Relaxed structures: Ir3Rh3Pt

Films of Ir3Rh3Pt were cut with (0001) or (10-11) faces. Each has the bulk's composition, and bare surfaces. Indices refer to the conventional cell of the ordered crystal (R-3). On the hexagonal axes of the simpler crystal in which Rh and Ir aren't told apart, (0001) is of the type {0001}. The in-plane lattice was held at the bulk's, and all atoms relaxed.

Ir3Rh3Pt (R-3), relaxed in PBEsol:
{"group": "R-3", "cell": {"a": 7.144, "c": 13.248}, "sites": [["Ir", "18f", 0.0483, 0.2371, 0.9178], ["Pt", "6c", 0, 0, 0.2494], ["Rh", "18f", 0.0444, 0.2371, 0.4173]]}

The (0001) surface of Ir3Rh3Pt (R-3), 8.8 Å film, relaxed in r2SCAN:
28
Lattice="7.1774 0 0 -3.5887 6.2158 0 0 0 19.6438" pbc="T T F"
Pt 0 0 6.444
Rh 2.565 0.853 6.547
Rh 5.156 1.795 6.547
Rh 3.045 3.568 6.547
Ir 0.505 2.687 6.576
Ir -1.514 4.435 6.576
Ir 1.009 5.309 6.576
Rh 5.641 0.28 8.748
Rh 1.011 1.191 8.748
Pt 3.589 2.072 8.745
Ir -1.039 2.965 8.711
Ir 1.54 3.834 8.711
Rh 4.114 4.745 8.748
Ir -0.501 5.633 8.711
Ir 4.09 0.583 10.933
Rh -0.526 1.471 10.896
Ir 2.048 2.382 10.933
Ir 4.627 3.251 10.933
Pt 0 4.144 10.899
Rh 2.578 5.025 10.896
Rh -2.052 5.936 10.896
Ir 2.58 0.907 13.068
Ir 5.102 1.781 13.068
Rh 0.543 2.648 13.097
Ir 3.084 3.528 13.068
Rh -1.567 4.421 13.097
Rh 1.024 5.363 13.097
Pt 0 0 13.2

The (0001) surface of Ir3Rh3Pt (R-3), 8.8 Å film, relaxed in PBEsol:
28
Lattice="7.1441 0 0 -3.572 6.187 0 0 0 19.6438" pbc="T T F"
Pt 0 0 6.471
Rh 2.553 0.857 6.562
Rh 5.125 1.782 6.562
Ir 0.502 2.673 6.586
Rh 3.038 3.548 6.562
Ir -1.508 4.416 6.586
Ir 1.006 5.285 6.586
Rh 5.614 0.28 8.749
Rh 1.007 1.185 8.749
Pt 3.572 2.062 8.743
Ir -1.028 2.95 8.718
Ir 1.531 3.821 8.718
Rh 4.095 4.722 8.749
Ir -0.503 5.603 8.718
Ir 4.075 0.584 10.926
Rh -0.523 1.465 10.895
Ir 2.041 2.366 10.926
Ir 4.6 3.237 10.926
Pt 0 4.125 10.901
Rh 2.565 5.002 10.895
Rh -2.042 5.907 10.895
Ir 2.566 0.902 13.058
Ir 5.081 1.771 13.058
Rh 0.534 2.639 13.082
Ir 3.07 3.514 13.058
Rh -1.553 4.405 13.082
Rh 1.019 5.33 13.082
Pt 0 0 13.173

The (10-11) surface of Ir3Rh3Pt (R-3), 11.2 Å film, relaxed in r2SCAN:
28
Lattice="6.0705 0.001 0 -1.8284 5.7886 0 0 0 23.7823" pbc="T T F"
Rh -0.606 2.967 6.635
Rh 1.834 1.873 6.995
Ir 4.228 0.768 7.396
Pt -1.263 5.355 7.636
Rh 1.247 4.248 8.03
Ir 3.643 3.078 8.459
Ir -0.018 1.887 8.888
Ir 2.434 0.738 9.275
Ir 3.001 5.386 9.694
Rh -0.645 4.25 10.091
Pt 1.813 3.11 10.473
Ir 4.256 1.96 10.876
Rh 0.605 0.823 11.258
Rh 1.179 5.489 11.681
Rh 3.646 4.322 12.101
Rh -0.022 3.198 12.524
Ir 2.398 2.063 12.906
Pt 4.84 0.913 13.309
Rh -0.6 5.56 13.691
Ir 1.824 4.425 14.088
Ir 4.22 3.284 14.507
Ir 0.601 2.134 14.894
Ir 3.01 0.944 15.323
Rh 3.578 5.564 15.753
Pt 0.018 4.456 16.146
Ir 2.425 3.255 16.386
Rh 4.819 2.15 16.787
Rh 1.189 1.055 17.147

The (10-11) surface of Ir3Rh3Pt (R-3), 11.2 Å film, relaxed in PBEsol:
28
Lattice="6.0427 0.0007 0 -1.8203 5.762 0 0 0 23.7823" pbc="T T F"
Rh -0.597 2.948 6.657
Rh 1.821 1.864 7.016
Ir 4.21 0.76 7.411
Pt -1.252 5.327 7.659
Rh 1.236 4.222 8.051
Ir 3.622 3.061 8.472
Ir -0.017 1.879 8.906
Ir 2.421 0.733 9.29
Ir 2.991 5.364 9.702
Rh -0.638 4.231 10.096
Pt 1.804 3.096 10.482
Ir 4.233 1.954 10.879
Rh 0.601 0.817 11.266
Rh 1.176 5.463 11.683
Rh 3.627 4.303 12.099
Rh -0.02 3.186 12.516
Ir 2.389 2.05 12.903
Pt 4.818 0.907 13.3
Rh -0.602 5.534 13.686
Ir 1.812 4.402 14.08
Ir 4.202 3.271 14.492
Ir 0.597 2.124 14.876
Ir 3.001 0.943 15.31
Rh 3.566 5.544 15.731
Pt 0.012 4.438 16.123
Ir 2.413 3.244 16.372
Rh 4.802 2.14 16.766
Rh 1.177 1.055 17.125
